Zr2Rh2In (P4/mbm)

The starting structure is a calculated one from the Open Quantum Materials Database.

How was it computed?
r2SCAN: meta-GGA DFT (our DFT code), gave the structure
HSE06: hybrid DFT (our DFT code), at the r2SCAN geometry
PBEsol: plane-wave DFT (our DFT code), relaxed for itself
PET-OMat-S: machine-learned potential, relaxed for itself

Computing times, on virtual CPUs of a shared AMD EPYC server
Method | k-points | One run
r2SCAN (our DFT code) | 4×4×10 | 64 s on 1 CPU
r2SCAN (GPAW) | 4×4×10 | not given
PBEsol (our DFT code) | 4×4×10 | 46 s on 1 CPU
MGGAC (VASP) | 4×4×10 | not given
r2SCAN+D3(BJ)-ATM+SOC (our DFT code) | 4×4×10 | 90 s on 2 CPUs
HSE06 (our DFT code) | 4×4×10 | 72 s on 6 CPUs
PET-OMat-S | n/a | under 1 s on 1 CPU
One run is the wall time to compute the 10-atom cell from scratch, at fixed geometry with those k-points, plus any analysis of its bands, orbitals and charges, which differs between methods.

HSE06 tends to make a metal's bands too wide and its moments too large, so a GGA is often nearer to measurement. The density of states is a broadened average over interpolated bands, and can be 20% or more from the value at the Fermi level itself.

Where are the atoms?
The crystal is tetragonal, P4/mbm (No. 127), with a = 7.514 Å, c = 3.309 Å. Its sites are Zr 4g (0.333, 0.167, 0); Rh 4h (0.132, 0.368, 1/2); In 2b (0, 0, 1/2).

What is known of its stability?
At 0 K, PBEsol finds no imaginary vibration at the zone centre.

What does the calculation predict?
Property | r2SCAN | HSE06 | PBEsol | PET-OMat-S
Formation energy (eV/atom) | −0.793 | n/a | −0.721 | −0.718
Volume per atom (Å³) | 18.68 | n/a | 18.26 | 18.99
Bulk modulus (GPa) | n/a | n/a | 156 | 140
Density of states at E_F (states/eV per atom) | 0.60 | 0.48 | 0.64 | n/a
Shear modulus (GPa) | n/a | n/a | 55 | 46
Debye temperature from elasticity (K) | n/a | n/a | 311 | 288
Highest phonon at Γ (cm⁻¹) | n/a | n/a | 229 | 214

It has no band gap in r2SCAN, and the states at the Fermi level are mainly Zr d and Rh d. It has none in HSE06 either.